Relaxed structures: Mg3P2

In Mg3P2, one P atom in 16 (site 2 of 2) was replaced by Ge or As. All runs used one cell of 40 atoms, in which the atoms and the lattice relaxed.

Mg3P2 (Ia-3), relaxed in PBE (VASP):
{"group": "Ia-3", "cell": {"a": 12.059}, "sites": [["Mg", "48e", 0.1038, 0.1365, 0.6297], ["P", "8a", 0, 0, 0], ["P", "24d", 0, 0.25, 0.2738]]}

Mg3P2 (Ia-3), relaxed in rSCAN (VASP):
{"group": "Ia-3", "cell": {"a": 11.981}, "sites": [["Mg", "48e", 0.1039, 0.1362, 0.6299], ["P", "8a", 0, 0, 0], ["P", "24d", 0, 0.25, 0.2737]]}

Ge substituting for P (site 2 of 2) in Mg3P2 (Ia-3), 1 in 16, spin-polarized, relaxed in PBE (VASP):
{"group": "C2", "cell": {"a": 17.037, "b": 12.12, "c": 12.028, "beta": 134.49}, "sites": [["Ge", "2a", 0, 0.017, 0], ["Mg", "4c", 0.1113, 0.1194, 0.7169], ["Mg", "4c", 0.1134, 0.6203, 0.5107], ["Mg", "4c", 0.1143, 0.3813, 0.0122], ["Mg", "4c", 0.1181, 0.3533, 0.4802], ["Mg", "4c", 0.1188, 0.8557, 0.7558], ["Mg", "4c", 0.1203, 0.8736, 0.224], ["Mg", "4c", 0.121, 0.6483, 0.9851], ["Mg", "4c", 0.123, 0.1456, 0.2586], ["Mg", "4c", 0.1443, 0.8883, 0.5135], ["Mg", "4c", 0.1451, 0.6112, 0.2753], ["Mg", "4c", 0.1475, 0.3857, 0.7762], ["Mg", "4c", 0.1541, 0.1218, 0.0248], ["P", "2a", 0, 0.5252, 0], ["P", "2b", 0, 0.4749, 0.5], ["P", "2b", 0, 0.9774, 0.5], ["P", "4c", 0.0238, 0.7484, 0.275], ["P", "4c", 0.0247, 0.2505, 0.7774], ["P", "4c", 0.2448, 0.245, 0.7432], ["P", "4c", 0.2472, 0.7545, 0.7455], ["P", "4c", 0.2478, 0.4994, 0.5213], ["P", "4c", 0.2497, 0.0003, 0.9769]]}

As substituting for P (site 2 of 2) in Mg3P2 (Ia-3), 1 in 16, relaxed in PBE (VASP):
{"group": "C2", "cell": {"a": 17.074, "b": 12.082, "c": 12.084, "beta": 134.95}, "sites": [["As", "2a", 0, 0.0212, 0], ["Mg", "4c", 0.1131, 0.1201, 0.7169], ["Mg", "4c", 0.1135, 0.3803, 0.0099], ["Mg", "4c", 0.1138, 0.6202, 0.5106], ["Mg", "4c", 0.1167, 0.8765, 0.2236], ["Mg", "4c", 0.1189, 0.3541, 0.4827], ["Mg", "4c", 0.1201, 0.8543, 0.7563], ["Mg", "4c", 0.1204, 0.6469, 0.9846], ["Mg", "4c", 0.1217, 0.1472, 0.2607], ["Mg", "4c", 0.1456, 0.6126, 0.2754], ["Mg", "4c", 0.1458, 0.8867, 0.5165], ["Mg", "4c", 0.1469, 0.3867, 0.7763], ["Mg", "4c", 0.1489, 0.1162, 0.0175], ["P", "2a", 0, 0.5243, 0], ["P", "2b", 0, 0.4763, 0.5], ["P", "2b", 0, 0.9765, 0.5], ["P", "4c", 0.0236, 0.7488, 0.2749], ["P", "4c", 0.0244, 0.2508, 0.7743], ["P", "4c", 0.2485, 0.2487, 0.7476], ["P", "4c", 0.2491, 0.4996, 0.5222], ["P", "4c", 0.2496, 0.5001, 0.024], ["P", "4c", 0.2499, 0.751, 0.7494]]}

As substituting for P (site 2 of 2) in Mg3P2 (Ia-3), 1 in 16, relaxed in rSCAN (VASP):
{"group": "C2", "cell": {"a": 16.961, "b": 12.001, "c": 12.003, "beta": 134.95}, "sites": [["As", "2a", 0, 0.0213, 0], ["Mg", "4c", 0.1134, 0.12, 0.7173], ["Mg", "4c", 0.1138, 0.3804, 0.01], ["Mg", "4c", 0.114, 0.62, 0.5106], ["Mg", "4c", 0.1168, 0.877, 0.2235], ["Mg", "4c", 0.1189, 0.3542, 0.483], ["Mg", "4c", 0.12, 0.8544, 0.7559], ["Mg", "4c", 0.1202, 0.6466, 0.9846], ["Mg", "4c", 0.1214, 0.147, 0.2598], ["Mg", "4c", 0.1455, 0.6129, 0.2755], ["Mg", "4c", 0.1458, 0.8864, 0.5163], ["Mg", "4c", 0.1466, 0.3864, 0.7763], ["Mg", "4c", 0.1485, 0.1162, 0.0171], ["P", "2a", 0, 0.5241, 0], ["P", "2b", 0, 0.4764, 0.5], ["P", "2b", 0, 0.9765, 0.5], ["P", "4c", 0.0236, 0.749, 0.2747], ["P", "4c", 0.0243, 0.2507, 0.7741], ["P", "4c", 0.2487, 0.2489, 0.7479], ["P", "4c", 0.2491, 0.4996, 0.5222], ["P", "4c", 0.2497, 0.5001, 0.0239], ["P", "4c", 0.2499, 0.7508, 0.7494]]}
